Relaxed structures: VTa2NbC4

One point defect at a time was put into VTa2NbC4: Nb-on-C antisite (site 4 of 4); V vacancy. The perfect cell has 32 atoms. Its lattice was held, and the atoms relaxed.

VTa2NbC4 (Pmm2), relaxed in PBEsol (Quantum ESPRESSO):
{"group": "Pmm2", "cell": {"a": 3.101, "b": 4.376, "c": 6.184}, "sites": [["C", "1b", 0, 0.5, 0.0018], ["C", "1b", 0, 0.5, 0.498], ["C", "1c", 0.5, 0, 0.2431], ["C", "1c", 0.5, 0, 0.7576], ["Nb", "1d", 0.5, 0.5, 0.7566], ["Ta", "1a", 0, 0, 0.502], ["Ta", "1d", 0.5, 0.5, 0.2435], ["V", "1a", 0, 0, 0.9974]]}

A neutral Nb-on-C antisite (site 4 of 4) in VTa2NbC4 (Pmm2), 32-atom cell, relaxed in r2SCAN (VASP):
{"group": "Fmm2", "cell": {"a": 8.808, "b": 12.498, "c": 12.464}, "sites": [["C", "4a", 0, 0, 0.0006], ["C", "4a", 0, 0, 0.2403], ["C", "4a", 0, 0, 0.7543], ["C", "8c", 0, 0.2379, 0.7498], ["C", "8c", 0, 0.2397, 0.0036], ["C", "16e", 0.225, 0.1214, 0.379], ["C", "16e", 0.2499, 0.1251, 0.6292], ["Nb", "4a", 0, 0, 0.4038], ["Nb", "8b", 0.25, 0.25, 0.0047], ["Nb", "8d", 0.2322, 0, 0.008], ["Ta", "8b", 0.25, 0.25, 0.2531], ["Ta", "8c", 0, 0.1232, 0.6292], ["Ta", "8c", 0, 0.1281, 0.1282], ["Ta", "8d", 0.2461, 0, 0.7515], ["V", "8c", 0, 0.1105, 0.8771], ["V", "8c", 0, 0.1796, 0.379]]}

A neutral Nb-on-C antisite (site 4 of 4) in VTa2NbC4 (Pmm2), 32-atom cell, relaxed in PBEsol (Quantum ESPRESSO):
{"group": "Fmm2", "cell": {"a": 8.751, "b": 12.404, "c": 12.367}, "sites": [["C", "4a", 0, 0, 0.2454], ["C", "4a", 0, 0, 0.7583], ["C", "4a", 0, 0, 0.9995], ["C", "8c", 0, 0.2372, 0.2502], ["C", "8c", 0, 0.2395, 0.997], ["C", "16e", 0.2249, 0.1213, 0.6205], ["C", "16e", 0.2499, 0.1251, 0.371], ["Nb", "4a", 0, 0, 0.595], ["Nb", "8b", 0.25, 0.25, 0.4953], ["Nb", "8d", 0.2316, 0, 0.9919], ["Ta", "8b", 0.25, 0.25, 0.2468], ["Ta", "8c", 0, 0.1232, 0.3718], ["Ta", "8c", 0, 0.1282, 0.8714], ["Ta", "8d", 0.2461, 0, 0.2486], ["V", "8c", 0, 0.1111, 0.123], ["V", "8c", 0, 0.1792, 0.6219]]}

A neutral V vacancy in VTa2NbC4 (Pmm2), 32-atom cell, relaxed in r2SCAN (VASP):
{"group": "Fmm2", "cell": {"a": 8.808, "b": 12.498, "c": 12.464}, "sites": [["C", "8b", 0.25, 0.25, 0.251], ["C", "8b", 0.25, 0.25, 0.4987], ["C", "8c", 0, 0.1229, 0.6225], ["C", "8c", 0, 0.1267, 0.3767], ["C", "8c", 0, 0.1277, 0.1235], ["C", "8c", 0, 0.1279, 0.8776], ["C", "8d", 0.2392, 0, 0.499], ["C", "8d", 0.2486, 0, 0.2515], ["Nb", "16e", 0.2473, 0.1238, 0.1206], ["Ta", "4a", 0, 0, 0.2427], ["Ta", "4a", 0, 0, 0.7589], ["Ta", "8c", 0, 0.2463, 0.7455], ["Ta", "16e", 0.2476, 0.1234, 0.3798], ["V", "4a", 0, 0, 0.5146], ["V", "8c", 0, 0.2397, 0.9946]]}

A neutral V vacancy in VTa2NbC4 (Pmm2), 32-atom cell, relaxed in PBEsol (Quantum ESPRESSO):
{"group": "Fmm2", "cell": {"a": 8.751, "b": 12.404, "c": 12.367}, "sites": [["C", "8b", 0.25, 0.25, 0.001], ["C", "8b", 0.25, 0.25, 0.249], ["C", "8c", 0, 0.1238, 0.3786], ["C", "8c", 0, 0.1256, 0.6222], ["C", "8c", 0, 0.1271, 0.8778], ["C", "8c", 0, 0.1275, 0.122], ["C", "8d", 0.2414, 0, 0.5009], ["C", "8d", 0.2492, 0, 0.7489], ["Nb", "16e", 0.2479, 0.1239, 0.8789], ["Ta", "4a", 0, 0, 0.2436], ["Ta", "4a", 0, 0, 0.7563], ["Ta", "8c", 0, 0.2481, 0.2528], ["Ta", "16e", 0.25, 0.1236, 0.1207], ["V", "4a", 0, 0, 0.491], ["V", "8c", 0, 0.2422, 0.0026]]}
